Relaxed structures: Ti2O

A uniaxial stress strained Ti2O along [1-100]. Positive strain is tensile. The atoms and the rest of the lattice relaxed, so that the only stress is the imposed one.

Ti2O (P-3m1), relaxed in PBEsol+U (VASP):
{"group": "P-3m1", "cell": {"a": 2.984, "c": 4.834}, "sites": [["O", "1a", 0, 0, 0], ["Ti", "2d", "1/3", "2/3", 0.2669]]}

Ti2O (P-3m1), relaxed in r2SCAN+D3(BJ)-ATM (our DFT code):
{"group": "P-3m1", "cell": {"a": 2.943, "c": 4.796}, "sites": [["O", "1a", 0, 0, 0], ["Ti", "2d", "1/3", "2/3", 0.269]]}

Ti2O (P-3m1), -2% uniaxial strain along [1-100], relaxed in r2SCAN+D3(BJ)-ATM (our DFT code):
{"group": "C2/m", "cell": {"a": 4.996, "b": 2.959, "c": 4.82, "beta": 90.6}, "sites": [["O", "2a", 0, 0, 0], ["Ti", "4i", 0.1693, 0.5, 0.2701]]}

Ti2O (P-3m1), -2% uniaxial strain along [1-100], relaxed in OFR2 (VASP):
{"group": "C2/m", "cell": {"a": 5.005, "b": 2.964, "c": 4.799, "beta": 90.6}, "sites": [["O", "2a", 0, 0, 0], ["Ti", "4i", 0.1692, 0.5, 0.2687]]}

Ti2O (P-3m1), -2% uniaxial strain along [1-100], relaxed in HSE06 (our DFT code):
{"group": "C2/m", "cell": {"a": 4.98, "b": 2.951, "c": 4.815, "beta": 90.52}, "sites": [["O", "2a", 0, 0, 0], ["Ti", "4i", 0.1692, 0.5, 0.2718]]}

Ti2O (P-3m1), -2% uniaxial strain along [1-100], relaxed in HISS (our DFT code):
{"group": "C2/m", "cell": {"a": 4.948, "b": 2.933, "c": 4.82, "beta": 90.48}, "sites": [["O", "2a", 0, 0, 0], ["Ti", "4i", 0.1691, 0.5, 0.274]]}

Ti2O (P-3m1), -2% uniaxial strain along [1-100], relaxed in LDA (CP2K):
{"group": "C2/m", "cell": {"a": 4.968, "b": 2.943, "c": 4.703, "beta": 90.76}, "sites": [["O", "2a", 0, 0, 0], ["Ti", "4i", 0.1691, 0.5, 0.2637]]}

Ti2O (P-3m1), -1% uniaxial strain along [1-100], relaxed in r2SCAN+D3(BJ)-ATM (our DFT code):
{"group": "C2/m", "cell": {"a": 5.047, "b": 2.951, "c": 4.808, "beta": 90.28}, "sites": [["O", "2a", 0, 0, 0], ["Ti", "4i", 0.1679, 0.5, 0.2695]]}

Ti2O (P-3m1), -1% uniaxial strain along [1-100], relaxed in OFR2 (VASP):
{"group": "C2/m", "cell": {"a": 5.056, "b": 2.956, "c": 4.787, "beta": 90.28}, "sites": [["O", "2a", 0, 0, 0], ["Ti", "4i", 0.1679, 0.5, 0.2681]]}

Ti2O (P-3m1), -1% uniaxial strain along [1-100], relaxed in HSE06 (our DFT code):
{"group": "C2/m", "cell": {"a": 5.031, "b": 2.942, "c": 4.804, "beta": 90.24}, "sites": [["O", "2a", 0, 0, 0], ["Ti", "4i", 0.1678, 0.5, 0.2713]]}

Ti2O (P-3m1), -1% uniaxial strain along [1-100], relaxed in HISS (our DFT code):
{"group": "C2/m", "cell": {"a": 4.999, "b": 2.924, "c": 4.809, "beta": 90.23}, "sites": [["O", "2a", 0, 0, 0], ["Ti", "4i", 0.1679, 0.5, 0.2736]]}

Ti2O (P-3m1), -1% uniaxial strain along [1-100], relaxed in LDA (CP2K):
{"group": "C2/m", "cell": {"a": 5.018, "b": 2.934, "c": 4.69, "beta": 90.35}, "sites": [["O", "2a", 0, 0, 0], ["Ti", "4i", 0.1677, 0.5, 0.263]]}

Ti2O (P-3m1), +1% uniaxial strain along [1-100], relaxed in r2SCAN (our DFT code):
{"group": "C2/m", "cell": {"a": 5.166, "b": 2.946, "c": 4.798, "beta": 90.23}, "sites": [["O", "2a", 0, 0, 0], ["Ti", "4i", 0.1655, 0.5, 0.7318]]}

Ti2O (P-3m1), +1% uniaxial strain along [1-100], relaxed in PBEsol (our DFT code):
{"group": "C2/m", "cell": {"a": 5.166, "b": 2.946, "c": 4.71, "beta": 90.28}, "sites": [["O", "2a", 0, 0, 0], ["Ti", "4i", 0.1657, 0.5, 0.738]]}

Ti2O (P-3m1), +1% uniaxial strain along [1-100], relaxed in r2SCAN+D3(BJ)-ATM (our DFT code):
{"group": "C2/m", "cell": {"a": 5.149, "b": 2.936, "c": 4.785, "beta": 90.24}, "sites": [["O", "2a", 0, 0, 0], ["Ti", "4i", 0.1655, 0.5, 0.7316]]}

Ti2O (P-3m1), +1% uniaxial strain along [1-100], relaxed in OFR2 (VASP):
{"group": "C2/m", "cell": {"a": 5.158, "b": 2.941, "c": 4.764, "beta": 90.24}, "sites": [["O", "2a", 0, 0, 0], ["Ti", "4i", 0.1656, 0.5, 0.7331]]}

Ti2O (P-3m1), +1% uniaxial strain along [1-100], relaxed in HSE06 (our DFT code):
{"group": "C2/m", "cell": {"a": 5.133, "b": 2.926, "c": 4.783, "beta": 90.2}, "sites": [["O", "2a", 0, 0, 0], ["Ti", "4i", 0.1656, 0.5, 0.7296]]}

Ti2O (P-3m1), +1% uniaxial strain along [1-100], relaxed in HISS (our DFT code):
{"group": "C2/m", "cell": {"a": 5.1, "b": 2.907, "c": 4.79, "beta": 90.18}, "sites": [["O", "2a", 0, 0, 0], ["Ti", "4i", 0.1656, 0.5, 0.7271]]}

Ti2O (P-3m1), +1% uniaxial strain along [1-100], relaxed in LDA (CP2K):
{"group": "C2/m", "cell": {"a": 5.12, "b": 2.92, "c": 4.664, "beta": 90.31}, "sites": [["O", "2a", 0, 0, 0], ["Ti", "4i", 0.1657, 0.5, 0.7385]]}

Ti2O (P-3m1), +2% uniaxial strain along [1-100], relaxed in r2SCAN (our DFT code):
{"group": "C2/m", "cell": {"a": 5.217, "b": 2.939, "c": 4.787, "beta": 90.42}, "sites": [["O", "2a", 0, 0, 0], ["Ti", "4i", 0.1644, 0.5, 0.7323]]}

Ti2O (P-3m1), +2% uniaxial strain along [1-100], relaxed in PBEsol (our DFT code):
{"group": "C2/m", "cell": {"a": 5.217, "b": 2.94, "c": 4.698, "beta": 90.53}, "sites": [["O", "2a", 0, 0, 0], ["Ti", "4i", 0.1648, 0.5, 0.7388]]}

Ti2O (P-3m1), +2% uniaxial strain along [1-100], relaxed in PBEsol+U (VASP):
{"group": "C2/m", "cell": {"a": 5.271, "b": 2.97, "c": 4.81, "beta": 90.44}, "sites": [["O", "2a", 0, 0, 0], ["Ti", "4i", 0.165, 0.5, 0.7341]]}

Ti2O (P-3m1), +2% uniaxial strain along [1-100], relaxed in r2SCAN+D3(BJ)-ATM (our DFT code):
{"group": "C2/m", "cell": {"a": 5.2, "b": 2.93, "c": 4.774, "beta": 90.44}, "sites": [["O", "2a", 0, 0, 0], ["Ti", "4i", 0.1645, 0.5, 0.732]]}

Ti2O (P-3m1), +2% uniaxial strain along [1-100], relaxed in OFR2 (VASP):
{"group": "C2/m", "cell": {"a": 5.209, "b": 2.935, "c": 4.752, "beta": 90.45}, "sites": [["O", "2a", 0, 0, 0], ["Ti", "4i", 0.1645, 0.5, 0.7337]]}

Ti2O (P-3m1), +2% uniaxial strain along [1-100], relaxed in HSE06 (our DFT code):
{"group": "C2/m", "cell": {"a": 5.184, "b": 2.92, "c": 4.771, "beta": 90.36}, "sites": [["O", "2a", 0, 0, 0], ["Ti", "4i", 0.1646, 0.5, 0.7301]]}

Ti2O (P-3m1), +2% uniaxial strain along [1-100], relaxed in HISS (our DFT code):
{"group": "C2/m", "cell": {"a": 5.151, "b": 2.9, "c": 4.78, "beta": 90.36}, "sites": [["O", "2a", 0, 0, 0], ["Ti", "4i", 0.1643, 0.5, 0.7274]]}

Ti2O (P-3m1), +2% uniaxial strain along [1-100], relaxed in LDA (CP2K):
{"group": "C2/m", "cell": {"a": 5.171, "b": 2.913, "c": 4.651, "beta": 90.59}, "sites": [["O", "2a", 0, 0, 0], ["Ti", "4i", 0.1648, 0.5, 0.7393]]}

Ti2O (P-3m1), +2% uniaxial strain along [1-100], other dimensions held, relaxed in r2SCAN (our DFT code):
{"group": "C2/m", "cell": {"a": 5.217, "b": 2.953, "c": 4.81, "beta": 90.0}, "sites": [["O", "2a", 0, 0, 0], ["Ti", "4i", 0.165, 0.5, 0.7323]]}

Ti2O (P-3m1), +2% uniaxial strain along [1-100], other dimensions held, relaxed in PBEsol (our DFT code):
{"group": "C2/m", "cell": {"a": 5.217, "b": 2.953, "c": 4.724, "beta": 90.0}, "sites": [["O", "2a", 0, 0, 0], ["Ti", "4i", 0.1656, 0.5, 0.7388]]}

Ti2O (P-3m1), +2% uniaxial strain along [1-100], other dimensions held, relaxed in r2SCAN+D3(BJ)-ATM (our DFT code):
{"group": "C2/m", "cell": {"a": 5.2, "b": 2.943, "c": 4.796, "beta": 90.0}, "sites": [["O", "2a", 0, 0, 0], ["Ti", "4i", 0.1651, 0.5, 0.7321]]}

Ti2O (P-3m1), +2% uniaxial strain along [1-100], other dimensions held, relaxed in OFR2 (VASP):
{"group": "C2/m", "cell": {"a": 5.209, "b": 2.948, "c": 4.775, "beta": 90.0}, "sites": [["O", "2a", 0, 0, 0], ["Ti", "4i", 0.1651, 0.5, 0.7337]]}

Ti2O (P-3m1), +2% uniaxial strain along [1-100], other dimensions held, relaxed in HSE06 (our DFT code):
{"group": "C2/m", "cell": {"a": 5.184, "b": 2.934, "c": 4.793, "beta": 90.0}, "sites": [["O", "2a", 0, 0, 0], ["Ti", "4i", 0.1649, 0.5, 0.73]]}

Ti2O (P-3m1), +2% uniaxial strain along [1-100], other dimensions held, relaxed in HISS (our DFT code):
{"group": "C2/m", "cell": {"a": 5.151, "b": 2.915, "c": 4.801, "beta": 90.0}, "sites": [["O", "2a", 0, 0, 0], ["Ti", "4i", 0.1649, 0.5, 0.7273]]}

Ti2O (P-3m1), +2% uniaxial strain along [1-100], other dimensions held, relaxed in LDA (CP2K):
{"group": "C2/m", "cell": {"a": 5.171, "b": 2.927, "c": 4.677, "beta": 90.0}, "sites": [["O", "2a", 0, 0, 0], ["Ti", "4i", 0.1659, 0.5, 0.7395]]}
